Crystal record: In2Sc2Zr (I4/mmm)

This crystal was built from Mg2Sc2Zr (I4/mmm) by replacing Mg by In.

We optimised the atoms and lattice with plane-wave r2SCAN in our DFT code, keeping the symmetry. For comparison we relaxed it with the hybrid HSE06 (our DFT code).

Computing times, on virtual CPUs of a shared AMD EPYC server
Method | k-points | One run
r2SCAN (our DFT code) | 11×11×11 | 58 s on 1 CPU
r2SCAN+SOC (our DFT code) | 11×11×11 | 67 s on 2 CPUs
TM (VASP) | 11×11×11 | not given
HSE06 (our DFT code) | 9×9×9 | 47 s on 8 CPUs
One run is the wall time to compute the 5-atom cell from scratch, at fixed geometry with those k-points, plus any analysis of its bands, orbitals and charges, which differs between methods.

A machine-learned potential finds that this structure, once disturbed, distorts and gains at least 22 meV per atom. The plasma energy is the unscreened one, from the bands' slopes on the Fermi surface, which was sampled on a fine grid of its own, and not on the k-mesh. It is not the plasmon's energy, which is shifted by transitions between bands. Among metals that have been measured, Drude fits to optical data mostly come within 10% of such values for simple and noble metals. They are up to about 40% lower for transition metals and their compounds, and lower still for strongly correlated ones. The mean over directions is a root mean square, and can be far from the value in any one direction: here the values in the basal plane and along c differ by a factor of up to 2.2. The product ρλ of resistivity and mean free path follows from the Fermi surface alone, which was sampled on a fine grid of its own, and not on the k-mesh. It assumes one mean free path λ for all electrons, and gives neither ρ nor λ by itself. The smaller it is, the less resistivity a thin film's or wire's surfaces add. As a guide to real films it is rough: among metals that have been measured, fits to resistivity against thickness match it for some, and are larger for most, at times tenfold. The mean over directions is a harmonic one, and can be far from the value in any one direction: here the values in the basal plane and along c differ by a factor of up to 4.2. HSE06 tends to make a metal's bands too wide and its moments too large, so a GGA is often nearer to measurement.

The crystal is tetragonal (I4/mmm). Its primitive cell in JSON:
{"lattice_angstrom": [[0.0, -3.1987, 0.0], [-3.1987, 0.0, 0.0], [1.5993, -1.5993, -11.4665]], "species": ["In", "In", "Sc", "Sc", "Zr"], "fractional": [[0.1985, 0.8015, 0.6031], [0.8015, 0.1985, 0.3969], [0.3998, 0.6002, 0.2003], [0.6002, 0.3998, 0.7997], [0.0, 0.0, 0.0]]}

Property | r2SCAN | HSE06
Formation energy (eV/atom) | −0.178 | −0.146
Volume per atom (Å³) | 23.46 | 23.71
Drude plasma energy (mean over directions), in eV | 3.79 | n/a
Resistivity times mean free path, ρλ (mean over directions), in 10⁻¹⁶ Ω m² | 13.8 | n/a

It has no band gap in r2SCAN, and the states at the Fermi level are mainly Sc d and Zr d. It has none in HSE06 either.

At 0 K, PBEsol in our DFT code finds it unstable against strain.